Computed properties of Ga6N5P (R3)

This crystal was derived from Al6N5As (R3; itself made from AlN by substitution) by replacing As by P, then replacing Al by Ga.

How was it computed?
We optimised the atoms and lattice with plane-wave HSE06 in VASP, keeping the symmetry. For comparison we relaxed it with r2SCAN (VASP) and the machine-learned potential PET-OMat-S+D3(BJ).

Computing times, on virtual CPUs of a shared Intel Xeon server
Method | k-points | One run
HSE06 (VASP) | 2×2×2 | 8.8 min on 4 CPUs
r2SCAN (VASP) | 6×6×6 | 3.8 min on 4 CPUs
TASK (VASP) | 6×6×6 | 19 min on 2 CPUs
B1WC (VASP) | 3×3×3 | 4 min on 16 CPUs
PET-OMat-S+D3(BJ) | n/a | under 1 s on 1 CPU
One run is the wall time to compute the 12-atom cell from scratch, at fixed geometry with those k-points, plus any analysis of its bands, orbitals and charges, which differs between methods. Semilocal runs correct the energies, forces and stresses of HSE06 (VASP) for a coarse k-mesh, and a single run's time leaves them out.

The formation energy's elemental references include orthorhombic P. Optical values are for the mean permittivity over polarisations, from direct transitions, broadened by 0.1 eV or more, and lack excitons, local fields and phonons. They have a k-mesh of their own (8×8×8), which can leave them a few per cent off. For HSE06 they come from its own bands, often on a coarser mesh. The onset of absorption is not the band gap. In tests on known crystals, it was typically 23% too low in PBEsol and 8% too low in r2SCAN, but 9% too high with the hybrid HSE06. The HSE06 k-mesh is coarse, which can put its gap about 0.1 eV off.

Where are the atoms?
data_Ga6N5P
_symmetry_space_group_name_H-M 'R3'
_symmetry_Int_Tables_number 146
_cell_length_a 5.711
_cell_length_b 5.711
_cell_length_c 16.131
_cell_angle_alpha 90
_cell_angle_beta 90
_cell_angle_gamma 120
loop_
_atom_site_label
_atom_site_fract_x
_atom_site_fract_y
_atom_site_fract_z
N1 0.3251 0.3221 0.2074
N2 0 0 0.0377
N3 0 0 0.3779
Ga1 0 0 0.8434
Ga2 0.3274 0.2902 0.3293
Ga3 0 0 0.1618
Ga4 0 0 0.504
P1 0 0 0.7051

What does the calculation predict?
Property | Method and value
Band gap (eV) | HSE06 gives 2.33, r2SCAN gives 1.57
Formation energy (eV/atom) | HSE06 gives −0.442, r2SCAN gives −0.510, PET-OMat-S+D3(BJ) gives −0.454
Volume per atom (Å³) | HSE06 gives 12.66, r2SCAN gives 12.70, PET-OMat-S+D3(BJ) gives 12.77
Onset of strong absorption (10 per μm), in eV | HSE06 gives 4.40, r2SCAN gives 3.69

In HSE06 the gap is direct; the valence edge is mainly N p and P p; the conduction edge is mainly Ga s and N s.

What is known of its stability?
At 0 K, PET-OMat-S+D3(BJ) finds no imaginary vibration at the zone centre.